Relaxed structures from a DFT study of H on As's site in AlAs (F-43m)

They can include metastable forms and reference structures, such as a clean host or a free molecule. Learned potentials proposed many of the starting structures, and made any amorphous part.

A periodic cell (Al27As26H, charge +1, net moment 1 μB), relaxed in HSE06:
54
Lattice="-8.5181 0 8.5181 0 8.5181 8.5181 -8.5181 8.5181 0" pbc="T T T"
Al -8.378 11.18 2.839
Al -5.785 8.64 2.983
As -4.257 4.252 4.208
As -9.913 9.869 4.223
As -7.145 7.085 4.268
Al -2.812 2.843 5.608
Al -5.663 5.679 5.627
Al -2.842 8.482 5.643
Al -8.541 8.481 5.723
Al -5.658 11.369 5.716
As -7.167 4.287 7.013
As -12.77 9.892 7.027
As -9.975 7.077 7.132
As -4.268 7.089 7.074
As -7.101 9.93 7.087
As -9.935 12.761 7.062
Al -5.55 3.007 8.251
Al -11.35 2.844 8.518
Al -14.219 5.714 8.526
Al -8.541 5.653 8.536
Al -2.833 5.668 8.469
Al -11.39 8.512 8.542
Al -5.682 8.508 8.5
Al -8.519 11.348 8.496
As -7.105 7.088 9.909
As -9.944 9.937 9.912
As -4.26 9.933 9.908
As -12.792 12.75 9.918
As -7.109 12.781 9.909
As -9.923 15.631 9.897
As -9.863 4.162 9.97
As -12.899 7.207 9.974
H -15.48 9.853 10.987
Al -11.374 5.681 11.305
Al -5.698 5.668 11.326
Al -8.529 8.502 11.319
Al -2.857 8.498 11.314
Al -11.353 11.335 11.34
Al -5.685 11.352 11.311
Al -8.524 14.191 11.322
As -9.943 7.078 12.731
As -7.111 9.937 12.72
As -15.587 12.727 12.744
As -9.97 12.805 12.738
As -12.785 15.598 12.74
As -12.757 9.969 12.812
Al -8.529 5.648 14.141
Al -5.713 8.499 14.125
Al -8.549 11.345 14.109
Al -11.378 14.197 14.194
As -9.986 9.973 15.54
As -15.632 15.619 15.579
As -12.778 12.808 15.651
Al -8.606 8.527 16.899

A periodic cell (Al27As26H), relaxed in HSE06:
54
Lattice="-8.5181 0 8.5181 0 8.5181 8.5181 -8.5181 8.5181 0" pbc="T T T"
Al -5.692 8.571 3.087
As -4.255 4.244 4.21
As -9.882 9.886 4.163
As -7.119 7.034 4.309
Al -2.81 2.83 5.603
Al -5.651 5.635 5.674
Al -8.543 8.483 5.687
Al -2.785 8.472 5.703
As -7.17 4.269 7.027
As -12.827 9.929 7.042
As -10.005 7.104 7.1
As -4.253 7.076 7.093
As -7.106 9.929 7.07
As -9.933 12.761 7.057
Al -5.897 2.743 8.423
Al -8.4 0.319 8.529
Al -11.367 2.876 8.49
Al -8.571 5.665 8.494
Al -14.241 5.751 8.511
Al -11.421 8.536 8.516
Al -5.688 8.507 8.492
Al -8.52 11.348 8.491
Al -11.344 14.174 8.498
As -9.866 15.707 9.85
As -7.117 7.08 9.893
As -9.959 9.94 9.905
As -4.262 9.941 9.893
As -12.876 12.677 9.852
As -7.114 12.793 9.904
As -9.882 4.187 9.95
As -12.875 7.193 9.981
Al -16.817 11.078 11.143
H -15.309 9.784 11.212
Al -5.701 5.63 11.3
Al -11.361 5.675 11.312
Al -8.529 8.507 11.31
Al -2.842 8.493 11.295
Al -11.394 11.348 11.317
Al -5.692 11.353 11.306
Al -8.533 14.23 11.303
As -9.929 7.078 12.74
As -7.123 9.946 12.722
As -15.621 12.686 12.683
As -9.989 12.822 12.696
As -12.804 15.599 12.7
As -12.686 9.957 12.877
Al -8.506 5.649 14.143
Al -5.704 8.496 14.124
Al -8.574 11.381 14.097
Al -14.188 11.374 14.201
Al -11.397 14.21 14.162
As -9.956 9.992 15.566
As -12.81 12.836 15.626
As -15.662 15.688 15.602

A periodic cell (Al27As26H, charge -1, net moment 1 μB), relaxed in HSE06:
54
Lattice="-8.5181 0 8.5181 0 8.5181 8.5181 -8.5181 8.5181 0" pbc="T T T"
Al -8.393 8.448 0.134
Al -5.684 2.838 2.85
Al -2.841 5.687 2.846
Al -11.306 8.556 2.847
As -9.792 10.038 4.107
As -4.264 4.261 4.27
As -7.115 7.088 4.255
Al -8.528 8.558 5.624
Al -11.359 5.7 5.693
Al -5.688 5.688 5.693
Al -0.019 5.66 5.654
Al -14.204 8.554 5.745
Al -11.374 11.33 5.681
Al -8.522 2.845 5.752
As -7.112 4.302 7.149
As -4.263 7.121 7.099
As -9.975 7.194 7.08
As -7.101 9.96 7.08
As -9.959 12.767 7.094
As -12.947 10.037 7.262
Al -11.298 2.844 8.53
Al -2.88 5.661 8.516
Al -8.559 5.756 8.495
Al -5.681 8.548 8.52
Al -11.43 8.559 8.525
Al -8.532 11.353 8.521
Al -5.661 14.167 8.506
Al -6.065 2.852 8.9
As -9.9 4.298 9.944
As -12.8 7.093 9.94
As -7.104 7.142 9.948
H -15.67 8.687 9.895
As -4.242 9.96 9.941
As -7.109 12.774 9.943
As -9.972 9.96 9.951
As -12.832 12.801 9.966
As -9.966 15.575 9.953
Al -8.146 2.85 10.997
Al -14.374 8.548 11.205
Al -5.649 5.758 11.402
Al -8.533 8.547 11.372
Al -11.418 11.359 11.384
Al -8.547 14.167 11.389
As -12.844 9.878 12.727
As -15.601 12.805 12.742
As -9.953 7.12 12.789
As -7.111 9.959 12.81
As -9.962 12.75 12.817
As -12.748 15.707 12.82
Al -11.355 8.566 14.215
Al -14.185 11.36 14.154
As -12.751 12.75 15.609
As -15.616 15.569 15.601
As -9.857 9.879 15.711

A periodic cell (Al27As26H, charge -2), relaxed in HSE06:
54
Lattice="-8.5181 0 8.5181 0 8.5181 8.5181 -8.5181 8.5181 0" pbc="T T T"
Al -5.651 5.714 0.062
Al -5.639 2.812 2.854
Al -8.483 5.677 2.886
Al -11.293 8.536 2.928
Al -5.949 8.78 2.865
As -9.77 9.974 4.168
As -4.197 4.225 4.26
As -7.08 7.094 4.31
Al -5.642 5.659 5.649
Al -8.489 2.84 5.705
Al -11.344 5.694 5.748
Al -8.563 8.496 5.694
Al -11.316 11.249 5.668
Al -14.182 8.546 5.778
As -7.071 4.302 7.08
As -4.22 7.077 7.091
As -7.068 9.917 7.098
As -9.902 12.731 7.072
As -9.957 7.118 7.196
As -12.886 10.03 7.266
Al -5.646 8.498 8.53
Al -0.12 8.475 8.465
Al -8.488 11.328 8.528
Al -11.293 14.179 8.505
Al -11.268 2.865 8.581
Al -8.537 5.619 8.558
Al -11.44 8.522 8.586
Al -5.91 2.989 8.815
H -16.461 9.614 9.379
As -9.711 4.067 10.048
As -7.056 7.063 9.954
As -9.925 9.928 9.965
As -4.209 9.913 9.955
As -12.691 12.835 9.962
As -7.079 12.762 9.964
As -9.937 15.59 9.974
As -12.86 7.169 10.068
Al -16.057 10.882 10.758
Al -11.291 5.587 11.275
Al -8.488 8.483 11.364
Al -11.341 11.361 11.395
Al -14.134 14.188 11.43
As -15.577 12.65 12.673
As -9.916 7.036 12.753
As -12.758 9.933 12.796
As -7.078 9.922 12.799
As -9.926 12.789 12.822
As -12.759 15.658 12.854
Al -11.35 8.489 14.146
Al -16.975 14.09 14.116
Al -14.149 11.383 14.212
As -9.982 9.932 15.56
As -15.639 15.579 15.626
As -12.749 12.782 15.691

A periodic cell (Al27As26H, charge -4), relaxed in HSE06:
54
Lattice="-8.5181 0 8.5181 0 8.5181 8.5181 -8.5181 8.5181 0" pbc="T T T"
H -7.94 9.371 2.169
Al -5.669 2.848 2.841
Al -8.53 5.736 2.844
Al -11.265 8.519 2.85
As -7.048 7.188 4.161
As -9.899 10.053 4.22
As -4.26 4.287 4.27
Al -8.535 8.522 5.592
Al -5.757 5.7 5.667
Al -14.157 8.488 5.723
Al -11.405 11.316 5.721
Al -8.511 2.845 5.753
As -9.906 7.1 7.082
As -4.244 7.096 7.074
As -7.099 9.939 7.073
As -9.954 12.8 7.096
As -7.014 4.183 7.178
As -12.883 9.981 7.207
Al -11.276 2.826 8.497
Al -8.507 5.613 8.49
Al -14.155 5.714 8.484
Al -11.401 8.487 8.486
Al -5.664 8.514 8.503
Al -8.52 11.365 8.507
Al -11.365 14.205 8.585
Al -16.568 8.898 8.847
Al -14.697 10.914 8.995
As -7.091 7.087 9.934
As -9.952 9.935 9.925
As -4.232 9.939 9.938
As -12.862 12.692 9.86
As -7.09 12.799 9.927
As -9.853 15.692 9.869
As -9.871 4.207 9.981
As -12.803 7.134 9.963
Al -14.568 8.923 10.881
Al -16.652 11.121 10.989
Al -11.354 5.68 11.301
Al -8.521 8.513 11.362
Al -11.425 11.363 11.359
Al -14.161 14.137 11.352
As -12.848 9.865 12.688
As -15.647 12.735 12.723
As -9.953 7.098 12.789
As -7.083 9.933 12.794
As -9.917 12.749 12.763
As -12.749 15.619 12.751
Al -14.166 11.346 14.125
Al -11.358 8.607 14.195
Al -16.988 14.196 14.191
Al -11.334 14.179 14.183
As -12.756 12.746 15.605
As -15.635 15.642 15.635
As -9.844 9.861 15.69

A periodic cell (Al27As26H, charge -3, net moment 1 μB), relaxed in HSE06:
54
Lattice="-8.5181 0 8.5181 0 8.5181 8.5181 -8.5181 8.5181 0" pbc="T T T"
Al -5.688 2.869 2.84
Al -8.55 5.752 2.858
Al -11.34 8.523 2.872
As -9.916 9.978 4.236
As -4.252 4.288 4.259
As -7.103 7.161 4.257
Al -8.548 2.862 5.716
Al -11.378 5.683 5.7
Al -5.715 5.707 5.669
Al -8.569 8.515 5.674
Al -11.39 11.337 5.702
As -7.075 4.251 7.124
As -9.961 7.105 7.139
As -4.26 7.116 7.094
As -7.114 9.961 7.09
As -9.954 12.806 7.092
As -12.88 9.964 7.187
Al -11.295 2.871 8.527
Al -8.547 5.629 8.534
Al -14.196 5.784 8.528
Al -5.686 8.539 8.52
Al -8.529 11.385 8.524
Al -11.425 8.502 8.554
Al -11.366 14.221 8.559
Al -16.802 8.881 8.804
Al -14.559 11.139 8.772
H -15.473 8.385 9.798
As -7.108 7.104 9.94
As -9.964 9.962 9.943
As -4.252 9.962 9.944
As -12.857 12.74 9.887
As -7.113 12.832 9.945
As -9.915 15.704 9.911
As -9.802 4.139 10.024
As -12.831 7.177 10.04
Al -16.564 10.854 11.004
Al -14.581 8.901 11.205
Al -11.319 5.662 11.288
Al -8.534 8.528 11.365
Al -11.427 11.376 11.373
Al -14.207 14.157 11.375
As -15.669 12.693 12.682
As -9.951 7.095 12.78
As -12.818 9.913 12.763
As -7.108 9.961 12.789
As -9.958 12.794 12.772
As -12.799 15.624 12.781
Al -11.355 8.567 14.194
Al -14.188 11.393 14.163
Al -16.991 14.183 14.159
Al -14.223 17.019 14.236
As -15.695 15.675 15.639
As -9.908 9.912 15.65
As -12.797 12.796 15.659

A periodic cell (Al27As26H, charge +2), relaxed in DD-RSH-CAM:
54
Lattice="-8.5181 0 8.5181 0 8.5181 8.5181 -8.5181 8.5181 0" pbc="T T T"
Al -2.864 2.842 0.021
Al -2.824 0.044 2.845
Al -5.661 2.811 2.856
Al -2.8 5.627 2.871
Al -5.333 8.161 3.183
As -9.823 9.98 4.16
As -4.245 4.228 4.273
As -7.128 7.048 4.302
Al -5.674 0.045 5.694
Al -8.495 2.844 5.654
Al -5.647 5.627 5.719
Al -11.349 5.715 5.685
Al -2.83 8.492 5.687
Al -8.506 8.563 5.681
Al -11.349 11.327 5.687
Al -5.685 11.36 5.72
Al -8.534 14.144 5.657
As -7.144 4.276 7.12
As -4.252 7.092 7.108
As -9.955 7.168 7.082
As -7.08 9.933 7.113
As -9.935 12.744 7.101
As -12.877 9.983 7.213
Al -0.323 8.167 8.194
Al -8.534 5.757 8.498
Al -5.671 8.51 8.529
Al -11.357 8.565 8.528
Al -8.516 11.329 8.519
Al -11.376 14.146 8.502
Al -5.689 14.127 8.545
Al -5.798 2.948 8.65
As -9.917 4.277 9.887
As -12.735 7.047 9.904
As -7.09 7.11 9.945
As -4.255 9.933 9.937
H -15.609 10.869 9.939
As -7.089 12.721 9.947
As -9.924 9.933 9.954
As -12.783 12.794 9.999
As -9.959 15.566 9.99
Al -8.393 2.954 11.245
Al -11.317 11.36 11.35
Al -8.488 14.128 11.35
Al -5.645 5.756 11.39
Al -8.507 8.51 11.363
As -9.927 7.091 12.782
As -7.099 9.934 12.779
As -12.751 9.981 12.803
As -15.553 12.794 12.771
As -9.944 12.791 12.798
As -12.747 15.686 12.809
As -9.947 9.982 15.605
As -12.755 12.792 15.609
As -15.567 15.563 15.59

A periodic cell (Al27As26H, charge +1, net moment 1 μB), relaxed in DD-RSH-CAM:
54
Lattice="-8.5181 0 8.5181 0 8.5181 8.5181 -8.5181 8.5181 0" pbc="T T T"
Al -8.37 11.174 2.831
Al -5.792 8.649 2.977
As -4.256 4.253 4.207
As -9.91 9.87 4.221
As -7.144 7.088 4.266
Al -2.811 2.842 5.607
Al -5.664 5.679 5.626
Al -2.841 8.482 5.643
Al -8.541 8.48 5.723
Al -5.658 11.369 5.716
As -7.167 4.287 7.014
As -12.771 9.893 7.029
As -9.976 7.076 7.134
As -4.268 7.089 7.074
As -7.101 9.93 7.087
As -9.935 12.761 7.061
Al -5.557 3.001 8.259
Al -11.349 2.845 8.52
Al -14.218 5.715 8.528
Al -8.541 5.652 8.536
Al -2.832 5.669 8.471
Al -11.391 8.512 8.543
Al -5.682 8.508 8.5
Al -8.519 11.348 8.495
As -7.105 7.088 9.909
As -9.944 9.937 9.911
As -4.26 9.934 9.908
As -12.793 12.749 9.918
As -7.109 12.781 9.909
As -9.922 15.632 9.899
As -9.861 4.16 9.973
As -12.902 7.21 9.976
H -15.483 9.852 10.985
Al -11.374 5.681 11.303
Al -5.698 5.667 11.326
Al -8.53 8.501 11.319
Al -2.857 8.499 11.315
Al -11.353 11.335 11.34
Al -5.684 11.352 11.312
Al -8.523 14.191 11.323
As -9.943 7.077 12.731
As -7.111 9.937 12.719
As -15.587 12.725 12.742
As -9.97 12.805 12.738
As -12.785 15.597 12.739
As -12.758 9.969 12.81
Al -8.528 5.647 14.14
Al -5.712 8.499 14.125
Al -8.548 11.345 14.109
Al -11.378 14.197 14.194
As -9.985 9.974 15.542
As -15.63 15.619 15.579
As -12.777 12.808 15.652
Al -8.605 8.526 16.9

A periodic cell (Al27As26H), relaxed in DD-RSH-CAM:
54
Lattice="-8.5181 0 8.5181 0 8.5181 8.5181 -8.5181 8.5181 0" pbc="T T T"
Al -5.696 8.576 3.084
As -4.255 4.244 4.21
As -9.881 9.886 4.163
As -7.119 7.035 4.308
Al -2.809 2.83 5.603
Al -5.65 5.635 5.674
Al -8.544 8.482 5.688
Al -2.785 8.471 5.703
As -7.17 4.269 7.027
As -12.827 9.929 7.041
As -10.005 7.103 7.101
As -4.253 7.076 7.094
As -7.106 9.929 7.07
As -9.933 12.761 7.057
Al -5.896 2.743 8.424
Al -8.401 0.316 8.53
Al -11.366 2.877 8.491
Al -8.572 5.664 8.495
Al -14.241 5.751 8.511
Al -11.422 8.536 8.516
Al -5.688 8.507 8.493
Al -8.52 11.347 8.491
Al -11.344 14.174 8.498
As -7.117 7.08 9.893
As -9.959 9.94 9.905
As -4.262 9.941 9.893
As -12.876 12.677 9.852
As -7.114 12.793 9.904
As -9.866 15.707 9.85
As -9.88 4.185 9.953
As -12.876 7.195 9.981
Al -16.813 11.074 11.141
H -15.312 9.787 11.207
Al -5.701 5.63 11.3
Al -11.362 5.675 11.311
Al -8.529 8.507 11.31
Al -2.842 8.493 11.295
Al -11.394 11.348 11.318
Al -5.692 11.352 11.306
Al -8.533 14.23 11.303
As -9.929 7.078 12.74
As -7.123 9.947 12.722
As -15.621 12.685 12.682
As -9.989 12.823 12.696
As -12.804 15.599 12.7
As -12.687 9.957 12.877
Al -8.506 5.648 14.143
Al -5.705 8.495 14.124
Al -8.574 11.381 14.097
Al -14.188 11.375 14.202
Al -11.397 14.21 14.162
As -9.956 9.992 15.567
As -12.809 12.836 15.627
As -15.662 15.688 15.602

A periodic cell (Al27As26H, charge -1, net moment 1 μB), relaxed in DD-RSH-CAM:
54
Lattice="-8.5181 0 8.5181 0 8.5181 8.5181 -8.5181 8.5181 0" pbc="T T T"
Al -8.388 8.451 0.138
Al -5.684 2.838 2.85
Al -2.842 5.688 2.847
Al -11.306 8.556 2.847
As -9.792 10.038 4.108
As -4.265 4.261 4.27
As -7.115 7.089 4.254
Al -8.528 8.558 5.624
Al -11.359 5.7 5.693
Al -5.688 5.688 5.693
Al -0.019 5.661 5.655
Al -14.204 8.554 5.745
Al -11.374 11.33 5.681
Al -8.522 2.844 5.753
As -7.111 4.302 7.149
As -4.263 7.122 7.099
As -9.975 7.194 7.079
As -7.101 9.96 7.08
As -9.959 12.767 7.094
As -12.947 10.037 7.261
Al -11.297 2.843 8.53
Al -2.88 5.662 8.516
Al -8.559 5.756 8.495
Al -5.681 8.548 8.52
Al -11.43 8.559 8.525
Al -8.532 11.353 8.521
Al -5.661 14.166 8.506
Al -6.063 2.848 8.898
As -9.899 4.297 9.945
As -12.802 7.094 9.939
As -7.104 7.142 9.948
H -15.668 8.687 9.897
As -4.242 9.96 9.941
As -7.109 12.774 9.943
As -9.972 9.96 9.951
As -12.833 12.801 9.965
As -9.964 15.576 9.953
Al -16.666 11.365 11
Al -14.379 8.549 11.2
Al -5.649 5.759 11.402
Al -8.533 8.547 11.372
Al -11.419 11.359 11.384
Al -8.547 14.166 11.39
As -12.847 9.876 12.724
As -15.602 12.805 12.741
As -9.954 7.121 12.789
As -7.111 9.959 12.81
As -9.963 12.749 12.817
As -12.748 15.708 12.82
Al -11.355 8.568 14.215
Al -14.186 11.36 14.153
As -12.75 12.749 15.609
As -15.615 15.571 15.602
As -9.856 9.877 15.713

A periodic cell (Al27As26H, charge -2), relaxed in DD-RSH-CAM:
54
Lattice="-8.5181 0 8.5181 0 8.5181 8.5181 -8.5181 8.5181 0" pbc="T T T"
Al -5.651 5.714 0.062
Al -5.639 2.812 2.854
Al -8.482 5.677 2.886
Al -11.292 8.537 2.928
Al -5.951 8.781 2.857
As -9.767 9.977 4.167
As -4.197 4.226 4.259
As -7.078 7.096 4.308
Al -5.643 5.659 5.649
Al -8.488 2.84 5.706
Al -11.345 5.694 5.749
Al -8.562 8.495 5.694
Al -11.316 11.25 5.667
Al -14.182 8.546 5.779
As -7.07 4.301 7.082
As -4.22 7.077 7.091
As -7.067 9.917 7.097
As -9.902 12.732 7.072
As -9.957 7.119 7.197
As -12.885 10.031 7.266
Al -5.646 8.497 8.53
Al -0.113 8.482 8.472
Al -8.488 11.328 8.528
Al -11.293 14.179 8.506
Al -11.266 2.865 8.582
Al -8.537 5.618 8.559
Al -11.441 8.521 8.587
Al -5.912 2.982 8.815
H -16.456 9.617 9.383
As -7.056 7.063 9.954
As -9.925 9.928 9.965
As -4.208 9.913 9.954
As -12.694 12.832 9.96
As -7.079 12.762 9.964
As -9.935 15.592 9.973
As -9.709 4.066 10.051
As -12.86 7.169 10.07
Al -16.066 10.881 10.758
Al -11.291 5.586 11.275
Al -8.488 8.483 11.364
Al -11.342 11.36 11.395
Al -14.135 14.188 11.431
As -15.58 12.647 12.67
As -9.917 7.036 12.753
As -12.762 9.931 12.792
As -7.078 9.922 12.799
As -9.926 12.789 12.822
As -12.759 15.659 12.854
Al -11.35 8.491 14.145
Al -16.975 14.09 14.115
Al -14.149 11.383 14.211
As -9.98 9.931 15.562
As -15.641 15.58 15.627
As -12.749 12.781 15.692

A periodic cell (Al27As26H, charge -4), relaxed in DD-RSH-CAM:
54
Lattice="-8.5181 0 8.5181 0 8.5181 8.5181 -8.5181 8.5181 0" pbc="T T T"
H -7.931 9.377 2.162
Al -5.669 2.848 2.841
Al -8.53 5.736 2.844
Al -11.265 8.519 2.85
As -7.046 7.189 4.16
As -9.899 10.055 4.22
As -4.26 4.288 4.27
Al -8.534 8.521 5.591
Al -5.757 5.7 5.668
Al -14.158 8.488 5.723
Al -11.406 11.318 5.722
Al -8.511 2.844 5.754
As -9.906 7.1 7.083
As -4.243 7.097 7.073
As -7.099 9.94 7.072
As -9.954 12.801 7.096
As -7.011 4.182 7.18
As -12.885 9.983 7.209
Al -11.274 2.825 8.497
Al -8.507 5.612 8.491
Al -14.155 5.716 8.485
Al -11.401 8.486 8.486
Al -5.664 8.514 8.503
Al -8.52 11.365 8.508
Al -11.365 14.205 8.585
Al -16.569 8.897 8.851
Al -14.696 10.915 8.994
As -7.091 7.087 9.934
As -9.952 9.935 9.926
As -4.232 9.939 9.938
As -12.864 12.69 9.857
As -7.09 12.8 9.927
As -9.852 15.693 9.867
As -9.869 4.205 9.983
As -12.806 7.138 9.966
Al -14.571 8.922 10.882
Al -16.653 11.116 10.99
Al -11.353 5.68 11.3
Al -8.521 8.512 11.363
Al -11.427 11.362 11.359
Al -14.162 14.136 11.352
As -12.851 9.862 12.685
As -15.65 12.733 12.72
As -9.954 7.099 12.79
As -7.083 9.934 12.794
As -9.916 12.748 12.763
As -12.749 15.619 12.75
Al -14.166 11.345 14.123
Al -11.358 8.608 14.194
Al -16.988 14.197 14.19
Al -11.334 14.178 14.183
As -12.757 12.746 15.606
As -15.637 15.645 15.637
As -9.841 9.857 15.693

A periodic cell (Al27As26H, charge -3, net moment 1 μB), relaxed in DD-RSH-CAM:
54
Lattice="-8.5181 0 8.5181 0 8.5181 8.5181 -8.5181 8.5181 0" pbc="T T T"
Al -5.688 2.869 2.84
Al -8.55 5.752 2.858
Al -11.34 8.523 2.871
As -9.916 9.979 4.235
As -4.252 4.289 4.259
As -7.101 7.164 4.254
Al -8.547 2.861 5.717
Al -11.378 5.682 5.7
Al -5.715 5.707 5.669
Al -8.569 8.515 5.674
Al -11.391 11.338 5.703
As -7.073 4.249 7.126
As -9.961 7.105 7.139
As -4.26 7.116 7.094
As -7.114 9.961 7.09
As -9.954 12.806 7.092
As -12.881 9.965 7.188
Al -11.294 2.87 8.527
Al -8.546 5.629 8.534
Al -14.196 5.784 8.528
Al -5.686 8.538 8.519
Al -8.529 11.385 8.524
Al -11.424 8.502 8.554
Al -11.366 14.222 8.559
Al -16.798 8.88 8.806
Al -14.559 11.138 8.775
H -15.474 8.389 9.799
As -7.108 7.104 9.94
As -9.964 9.963 9.943
As -4.252 9.962 9.944
As -12.858 12.74 9.886
As -7.114 12.832 9.945
As -9.913 15.705 9.91
As -9.801 4.139 10.025
As -12.832 7.178 10.04
Al -16.568 10.857 11.007
Al -14.581 8.9 11.199
Al -11.32 5.662 11.289
Al -8.535 8.528 11.365
Al -11.428 11.375 11.373
Al -14.208 14.157 11.374
As -15.67 12.692 12.682
As -9.952 7.095 12.78
As -12.821 9.911 12.76
As -7.108 9.961 12.789
As -9.958 12.793 12.773
As -12.799 15.624 12.781
Al -11.355 8.568 14.194
Al -14.188 11.392 14.163
Al -16.992 14.183 14.159
Al -14.223 17.019 14.236
As -15.696 15.676 15.64
As -9.906 9.91 15.653
As -12.796 12.796 15.659

A periodic cell (Al27As26H, charge +2), relaxed in HSE06:
54
Lattice="-8.5181 0 8.5181 0 8.5181 8.5181 -8.5181 8.5181 0" pbc="T T T"
Al -2.815 2.845 0.042
Al -5.671 5.692 0.048
Al -8.488 5.654 2.847
Al -5.786 8.649 2.925
Al -8.384 11.248 2.955
As -4.255 4.274 4.233
As -7.145 7.142 4.262
As -9.905 9.879 4.274
Al -2.796 2.869 5.626
Al -5.659 5.727 5.625
Al -11.351 5.689 5.711
Al -8.534 8.492 5.768
Al -5.638 11.387 5.761
As -7.134 4.304 7.033
As -12.736 9.907 7.047
As -4.253 7.114 7.085
As -7.089 9.948 7.109
As -9.924 12.79 7.09
As -9.957 7.08 7.172
Al -5.355 3.172 8.174
Al -0.329 8.2 8.151
Al -2.832 5.689 8.497
Al -5.673 8.526 8.515
Al -8.508 11.362 8.513
Al -8.505 5.668 8.563
Al -11.358 8.529 8.569
As -7.085 7.109 9.931
As -4.252 9.943 9.928
As -9.923 9.955 9.934
As -7.097 12.781 9.932
As -9.827 4.165 9.988
As -12.864 7.202 9.977
As -12.746 12.798 9.978
As -9.93 15.612 9.974
H -15.624 9.954 10.896
Al -11.346 5.683 11.341
Al -8.513 8.518 11.335
Al -5.666 11.366 11.334
Al -5.679 5.719 11.361
Al -2.864 8.535 11.357
Al -11.317 11.345 11.366
As -7.094 9.949 12.732
As -9.935 7.112 12.755
As -12.801 10.006 12.778
As -15.538 12.764 12.793
As -9.943 12.803 12.783
As -12.758 15.62 12.79
Al -8.526 5.651 14.139
Al -11.394 8.517 14.137
Al -5.696 8.539 14.136
Al -8.5 11.346 14.132
As -9.974 9.986 15.552
As -15.575 15.585 15.573
As -12.74 12.813 15.683

A periodic cell (Al27As26H, charge +1, net moment 1 μB), relaxed in DD-RSH-CAM:
54
Lattice="-8.5181 0 8.5181 0 8.5181 8.5181 -8.5181 8.5181 0" pbc="T T T"
Al -2.843 5.63 2.86
Al -5.514 8.207 3.011
As -9.837 9.965 4.135
As -4.275 4.211 4.259
As -7.156 7.005 4.277
Al -8.521 8.531 5.649
Al -5.673 5.612 5.703
Al -0.039 5.638 5.673
Al -2.834 8.481 5.697
Al -11.363 11.309 5.669
Al -5.693 11.327 5.676
As -7.172 4.244 7.097
As -9.967 7.136 7.057
As -4.277 7.069 7.094
As -7.098 9.913 7.09
As -9.958 12.726 7.092
As -12.895 9.946 7.185
Al -8.554 5.721 8.489
Al -11.373 8.529 8.503
Al -5.684 8.493 8.519
Al -8.526 11.316 8.508
Al -2.835 11.309 8.494
Al -11.382 14.142 8.493
Al -5.7 14.111 8.479
Al -8.471 16.927 8.544
Al -5.834 2.917 8.635
As -9.962 4.271 9.882
As -12.77 7.023 9.872
As -7.108 7.089 9.934
As -9.946 9.912 9.935
As -4.253 9.915 9.922
As -7.103 12.727 9.927
As -9.954 15.552 9.929
H -15.63 11.079 9.989
As -12.804 12.76 9.97
Al -8.396 2.966 11.218
Al -11.367 11.316 11.343
Al -5.683 11.309 11.347
Al -8.547 14.115 11.328
Al -11.324 17.029 11.326
Al -5.661 5.716 11.376
Al -8.524 8.492 11.355
As -9.955 7.078 12.772
As -12.801 9.905 12.763
As -7.111 9.915 12.773
As -9.966 12.733 12.778
As -15.588 12.794 12.782
As -12.75 15.656 12.778
Al -8.548 11.302 14.191
Al -11.362 14.188 14.176
Al -14.21 17.02 14.197
As -12.758 12.74 15.584
As -15.611 15.556 15.585
As -9.905 9.875 15.651

A periodic cell (Al27As26H, charge -1, atomic moments summing to 0.3 μB), relaxed in r2SCAN:
54
Lattice="-8.5181 0 8.5181 0 8.5181 8.5181 -8.5181 8.5181 0" pbc="T T T"
Al -5.836 8.619 2.87
As -4.268 4.256 4.244
As -7.112 7.068 4.295
As -9.928 9.925 4.253
Al -2.864 2.833 5.681
Al -5.679 5.65 5.696
Al -0.014 5.695 5.686
Al -8.538 8.484 5.7
Al -5.662 11.357 5.7
As -7.14 4.229 7.068
As -9.969 7.071 7.112
As -4.251 7.084 7.111
As -12.849 9.9 7.072
As -7.108 9.931 7.105
As -9.956 12.777 7.105
Al -6.106 2.488 8.491
Al -11.31 2.839 8.508
Al -8.544 5.627 8.515
Al -14.197 5.722 8.497
Al -11.409 8.501 8.508
Al -5.682 8.503 8.519
Al -16.655 8.862 8.54
Al -8.528 11.353 8.521
Al -11.367 14.18 8.556
As -12.952 12.601 9.829
As -7.113 7.071 9.919
As -9.971 9.929 9.918
As -4.248 9.941 9.917
As -7.102 12.803 9.914
As -9.805 15.749 9.852
As -9.885 4.197 9.993
As -12.839 7.154 9.974
H -15.494 9.974 11.199
Al -11.372 5.676 11.326
Al -8.535 8.503 11.33
Al -11.442 11.338 11.32
Al -5.687 11.358 11.324
Al -14.21 14.114 11.308
Al -8.534 14.241 11.321
Al -11.309 17.025 11.304
Al -16.852 11.229 11.353
As -7.11 9.936 12.736
As -9.986 12.788 12.693
As -12.756 15.572 12.671
As -9.956 7.095 12.764
As -12.785 9.913 12.81
As -15.613 12.786 12.819
Al -5.659 8.461 14.099
Al -8.571 11.374 14.129
Al -11.336 8.52 14.217
Al -11.37 14.187 14.165
As -9.891 9.932 15.614
As -12.76 12.787 15.635
As -15.605 15.649 15.57
